Computed properties of Co2NiAg (R3m)

The starting structure is that of Ni (Fm-3m), with 1/2 of the Ni replaced by Co and 1/4 of the Ni replaced by Ag in one ordered arrangement.

The geometry is from PBEsol (VASP, 500 eV cutoff) under symmetry constraints. Single-point runs followed with r2SCAN (VASP). Values from the machine-learned potential MACE-MPA-0 follow a separate relaxation.

Computing times, on virtual CPUs of a shared server
Method | k-points | One run
PBEsol (VASP) | 16×16×16 | 3 min on 6 CPUs
r2SCAN (VASP) | 16×16×16 | 6.8 min on 12 CPUs
MACE-MPA-0 | n/a | under 1 s on 1 CPU
One run is the wall time to compute the 4-atom cell from scratch, at fixed geometry with those k-points, plus any analysis of its bands, orbitals and charges, which differs between methods.

The plasma energy is the unscreened one, from the bands' slopes on the Fermi surface, which was sampled on a fine grid of its own, and not on the k-mesh. It is not the plasmon's energy, which is shifted by transitions between bands. Among metals that have been measured, Drude fits to optical data mostly come within 10% of such values for simple and noble metals. They are up to about 40% lower for transition metals and their compounds, and lower still for strongly correlated ones. The mean over directions is a root mean square. Bulk Co2NiAg was computed with parallel spins. At its relaxed geometry under PBEsol, the lower of two antiparallel starts ends within 15 meV per magnetic atom, so the true order is left open.

The crystal is trigonal (R3m). Its primitive cell in fractional coordinates:
a, b, c = 2.582, 2.582, 8.492 Å; α, β, γ = 90°, 98.74°, 120°
Co 0.984 0.492 0.4761
Co 0.5013 0.7507 0.252
Ni 0.014 0.007 0.021
Ag 0.5007 0.2503 0.751

At 0 K, MACE-MPA-0 finds no imaginary vibration in a supercell of 64 atoms. In PBEsol it is unstable against its elements.

Property | PBEsol | MACE-MPA-0 | r2SCAN
Formation energy (eV/atom) | 0.223 | 0.214 | n/a
Spin moment per atom (μB) | 0.97 | n/a | 1.06
Volume per atom (Å³) | 12.06 | 12.85 | n/a
Drude plasma energy (mean over directions), in eV | 6.00 | n/a | n/a

It has no band gap in PBEsol, and the states at the Fermi level are mainly Co d and Ni d.